Crystal record: Y2Fe2O3S3 (P-4m2)

Y2Fe2O3S3 was built from Y2Ni2O3S3 (P-4m2; itself made from LaAlO3 by substitution) by replacing Ni by Fe.

The geometry is from PBEsol (Quantum ESPRESSO, 45 Ry cutoff) under symmetry constraints. Values from the machine-learned potential CHGNet 0.3.0 follow a separate relaxation.

Computing times, on virtual CPUs of a shared server
Method | k-points | One run
PBEsol (Quantum ESPRESSO) | 9×9×3 | 2.5 min on 8 CPUs
CHGNet 0.3.0 | n/a | under 1 s on 1 CPU
One run is the wall time to compute the 10-atom cell from scratch, at fixed geometry with those k-points, plus any analysis of its bands, orbitals and charges, which differs between methods.

A machine-learned potential finds that this structure, once disturbed, distorts and gains at least 191 meV per atom. The formation energy's elemental references include the S8 molecule. The density of states is a broadened average over interpolated bands, and can be 20% or more from the value at the Fermi level itself. The spins were started parallel, and another order may lie lower.

Tetragonal, P-4m2 (No. 115), with a = 3.625 Å, c = 11.299 Å
O 2g (1/2, 0, 0.1431), 1a (0, 0, 0)
S 2g (0, 1/2, 0.2863), 1d (0, 0, 1/2)
Fe 2e (0, 0, 0.1746)
Y 1b (1/2, 1/2, 0), 1c (1/2, 1/2, 1/2)

At 0 K, CHGNet 0.3.0 finds it unstable, with imaginary vibration at the zone centre (down to 133i cm⁻¹).

Formation energy (eV/atom): PBEsol gives −1.591
Spin moment per atom (μB): PBEsol gives 0.43
Volume per atom (Å³): PBEsol gives 14.85, CHGNet 0.3.0 gives 17.04
Density of states at E_F (states/eV per atom): PBEsol gives 0.65

It has no band gap in PBEsol, and the states at the Fermi level are mainly Fe d.